Relaxed structures: SrGeOSe2

In SrGeOSe2, one Sr atom in 8 was replaced by Ca or La. All runs used one cell of 40 atoms, in which the atoms and the lattice relaxed.

Ca substituting for Sr in SrGeOSe2 (P212121), 1 in 8, relaxed in HSE06:
40
Lattice="9.5011 0.0072 0.0024 4.7442 -8.3477 0.032 -4.7537 0.0433 -12.6964" pbc="T T T"
Se 0.412 -4.868 -12.316
Se 5.136 -4.823 -12.274
O 0.119 -1.44 -12.221
O 4.876 -1.39 -12.2
Ge 1.257 -2.784 -11.834
Ge 6.004 -2.748 -11.811
Ca 0.506 -7.748 -10.968
Sr 5.201 -7.726 -10.81
Se 1.893 -2.093 -9.734
Se 6.653 -2.015 -9.732
Se 7.729 -6.391 -9.322
Se 2.749 -6.306 -9.266
Sr -0.458 -3.624 -8.185
Sr 4.27 -3.576 -8.179
Ge 3.447 -7.007 -7.18
Ge 8.268 -7.032 -7.172
O 4.611 -5.673 -6.836
O 9.368 -5.668 -6.766
Se -0.44 -0.733 -6.719
Se 4.339 -0.755 -6.644
Se 1.942 -3.421 -5.966
Se 6.699 -3.432 -6.005
O 6.981 -6.853 -5.931
O 2.247 -6.83 -5.856
Ge 1.098 -5.498 -5.478
Ge 5.848 -5.511 -5.541
Sr 1.919 -0.542 -4.527
Sr 6.687 -0.548 -4.511
Se 5.195 -6.195 -3.434
Se 9.943 -6.2 -3.38
Se 4.292 -2.024 -2.901
Se 9.056 -2.018 -2.892
Sr 2.811 -4.716 -1.799
Sr 7.563 -4.709 -1.809
Ge 3.631 -1.32 -0.81
Ge 8.391 -1.299 -0.804
O 2.485 -2.652 -0.42
O 7.253 -2.639 -0.423
Se 7.521 -7.585 -0.303
Se 12.33 -7.557 -0.279

Ca substituting for Sr in SrGeOSe2 (P212121), 1 in 8, relaxed in PBEsol:
40
Lattice="9.2464 0.0132 0.0118 4.6116 -8.2355 0.0393 -4.6391 0.0443 -12.5072" pbc="T T T"
Se 0.309 -4.829 -12.095
Se 4.908 -4.774 -12.037
O 0.081 -1.402 -11.966
O 4.709 -1.336 -11.938
Ge 1.232 -2.762 -11.607
Ge 5.848 -2.714 -11.579
Ca 0.426 -7.612 -10.778
Sr 4.963 -7.622 -10.586
Se 1.938 -1.991 -9.547
Se 6.58 -1.907 -9.541
Se 7.412 -6.24 -9.205
Se 2.536 -6.144 -9.145
Sr -0.377 -3.588 -8.113
Sr 4.231 -3.533 -8.103
Ge 8.025 -6.964 -7.089
Ge 3.315 -6.935 -7.104
O 4.502 -5.589 -6.802
O 9.127 -5.574 -6.712
Se -0.373 -0.761 -6.652
Se 4.294 -0.785 -6.559
O 6.802 -6.781 -5.768
Se 6.563 -3.353 -5.834
Se 1.936 -3.338 -5.806
O 2.199 -6.748 -5.698
Ge 5.65 -5.43 -5.413
Ge 10.274 -5.396 -5.336
Sr 1.98 -0.509 -4.369
Sr 6.614 -0.511 -4.357
Se 4.898 -6.196 -3.353
Se 9.519 -6.2 -3.293
Se 4.321 -2.091 -2.873
Se 8.952 -2.07 -2.857
Sr 7.23 -4.607 -1.864
Sr 2.606 -4.626 -1.846
Ge 3.565 -1.29 -0.835
Ge 8.192 -1.26 -0.819
O 2.392 -2.622 -0.47
O 7.038 -2.612 -0.465
Se 7.276 -7.437 -0.367
Se 11.933 -7.409 -0.326

Ca substituting for Sr in SrGeOSe2 (P212121), 1 in 8, relaxed in r2SCAN:
40
Lattice="9.3576 0.0117 0.0042 4.6686 -8.3427 0.0353 -4.6844 0.0449 -12.634" pbc="T T T"
Se 0.347 -4.849 -12.209
Se 5 -4.796 -12.152
O 0.089 -1.435 -12.121
O 4.774 -1.371 -12.098
Ge 1.24 -2.777 -11.753
Ge 5.913 -2.731 -11.728
Ca 0.45 -7.716 -10.912
Sr 5.055 -7.722 -10.724
Se 1.943 -2.051 -9.688
Se 6.636 -1.963 -9.685
Se 7.531 -6.347 -9.269
Se 2.611 -6.258 -9.21
Sr -0.393 -3.629 -8.17
Sr 4.267 -3.574 -8.166
Ge 3.382 -7.002 -7.161
Ge 8.139 -7.029 -7.149
O 4.563 -5.671 -6.842
O 9.248 -5.662 -6.763
Se -0.385 -0.723 -6.737
Se 4.325 -0.748 -6.648
O 6.895 -6.85 -5.861
Se 1.957 -3.43 -5.873
Se 6.641 -3.442 -5.909
O 2.234 -6.826 -5.791
Ge 5.746 -5.513 -5.495
Ge 1.07 -5.499 -5.43
Sr 1.962 -0.532 -4.465
Sr 6.656 -0.535 -4.454
Se 5.014 -6.237 -3.425
Se 9.692 -6.242 -3.37
Se 4.323 -2.074 -2.873
Se 9.012 -2.059 -2.861
Sr 2.686 -4.701 -1.823
Sr 7.369 -4.688 -1.839
Ge 3.584 -1.323 -0.823
Ge 8.269 -1.295 -0.812
Se 7.368 -7.583 -0.366
O 2.419 -2.645 -0.449
O 7.119 -2.634 -0.449
Se 12.086 -7.555 -0.334

La substituting for Sr in SrGeOSe2 (P212121), 1 in 8, spin-polarized, relaxed in HSE06:
40
Lattice="9.4386 0.01 -0.0233 4.7107 -8.3664 -0.0953 -4.6874 -0.1325 -12.6781" pbc="T T T"
O 4.825 -1.454 -12.385
Se 0.429 -4.984 -12.327
Se 4.967 -4.898 -12.211
O 0.158 -1.6 -12.204
Ge 1.367 -2.91 -11.903
Ge 5.889 -2.833 -11.917
La 0.397 -7.891 -11.061
Sr 5.161 -7.903 -10.879
Se 2.024 -2.194 -9.805
Se 6.594 -2.069 -9.84
Se 2.687 -6.407 -9.348
Se 7.617 -6.447 -9.346
Sr 4.311 -3.734 -8.277
Sr -0.37 -3.739 -8.21
Ge 3.437 -7.147 -7.286
Ge 8.242 -7.135 -7.221
O 4.623 -5.836 -6.953
O 9.353 -5.779 -6.825
Se -0.379 -0.856 -6.815
Se 4.381 -0.854 -6.698
Se 6.659 -3.567 -6.099
O 6.969 -6.981 -5.968
Se 2.039 -3.587 -6.032
O 2.28 -6.997 -5.931
Ge 5.81 -5.648 -5.607
Ge 1.156 -5.648 -5.508
Sr 1.921 -0.723 -4.562
Sr 6.775 -0.725 -4.515
Se 9.919 -6.384 -3.459
Se 5.114 -6.305 -3.51
Se 9.231 -2.387 -3.063
Se 4.299 -2.055 -2.892
Sr 7.507 -4.708 -1.912
Sr 2.666 -4.706 -1.835
Ge 8.256 -1.184 -1.116
Ge 3.611 -1.328 -0.816
O 7.187 -2.594 -0.578
Se 7.474 -7.593 -0.412
O 2.447 -2.642 -0.435
Se 12.205 -7.348 -0.17

La substituting for Sr in SrGeOSe2 (P212121), 1 in 8, spin-polarized, relaxed in PBEsol:
40
Lattice="9.169 0.0072 -0.0166 4.5783 -8.2329 -0.0966 -4.562 -0.1382 -12.4692" pbc="T T T"
O 4.68 -1.445 -12.119
Se 0.353 -4.936 -11.977
Se 4.729 -4.854 -11.891
O 0.158 -1.559 -11.941
Ge 1.397 -2.87 -11.659
Ge 5.767 -2.824 -11.658
La 9.396 -7.845 -10.731
Sr 4.892 -7.801 -10.63
Se 2.196 -1.999 -9.639
Se 6.59 -1.999 -9.634
Se 2.437 -6.228 -9.213
Se 7.207 -6.216 -9.212
Sr 4.335 -3.752 -8.269
Sr -0.204 -3.714 -8.224
Ge 3.282 -7.061 -7.206
Ge 7.945 -7.008 -7.149
O 4.493 -5.753 -6.892
O 9.081 -5.651 -6.772
Se -0.335 -0.899 -6.776
Se 4.306 -0.858 -6.732
Se 6.512 -3.476 -5.967
Se 2.072 -3.505 -5.931
O 2.205 -6.913 -5.776
O 6.771 -6.88 -5.787
Ge 5.59 -5.537 -5.462
Ge 10.253 -5.523 -5.401
Sr 1.944 -0.73 -4.466
Sr 6.652 -0.725 -4.393
Se 9.494 -6.355 -3.375
Se 4.824 -6.283 -3.403
Se 9.074 -2.447 -3.029
Se 4.283 -2.099 -2.873
Sr 2.494 -4.613 -1.898
Sr 7.192 -4.649 -1.91
Ge 8.081 -1.144 -1.136
Ge 3.541 -1.281 -0.826
O 6.975 -2.557 -0.648
O 2.392 -2.638 -0.476
Se 7.175 -7.443 -0.397
Se 11.819 -7.192 -0.203

La substituting for Sr in SrGeOSe2 (P212121), 1 in 8, spin-polarized, relaxed in r2SCAN:
40
Lattice="9.2987 0.008 -0.0232 4.6425 -8.3581 -0.1032 -4.6178 -0.1441 -12.6078" pbc="T T T"
O 4.739 -1.475 -12.292
Se 0.392 -4.972 -12.181
Se 4.854 -4.893 -12.068
O 0.148 -1.605 -12.112
Ge 1.374 -2.905 -11.825
Ge 5.822 -2.844 -11.833
La 9.592 -7.915 -10.955
Sr 5 -7.923 -10.785
Se 2.123 -2.126 -9.773
Se 6.61 -2.051 -9.793
Se 2.546 -6.361 -9.288
Se 7.381 -6.372 -9.287
Sr 4.341 -3.771 -8.293
Sr -0.283 -3.749 -8.227
Ge 3.371 -7.144 -7.268
Ge 8.097 -7.115 -7.209
O 4.57 -5.841 -6.941
O 9.227 -5.769 -6.825
Se -0.333 -0.853 -6.847
Se 4.354 -0.836 -6.761
Se 2.07 -3.605 -5.979
Se 6.602 -3.58 -6.016
O 2.256 -7.004 -5.877
O 6.88 -6.979 -5.898
Ge 5.708 -5.65 -5.552
Ge 1.13 -5.647 -5.469
Sr 1.952 -0.742 -4.536
Sr 6.732 -0.734 -4.47
Se 4.951 -6.351 -3.489
Se 9.687 -6.423 -3.455
Se 9.175 -2.438 -3.04
Se 4.313 -2.097 -2.876
Sr 2.57 -4.698 -1.866
Sr 7.339 -4.715 -1.921
Ge 8.155 -1.183 -1.131
Ge 3.568 -1.322 -0.83
O 7.069 -2.589 -0.619
O 2.407 -2.647 -0.465
Se 7.311 -7.597 -0.446
Se 11.964 -7.355 -0.21
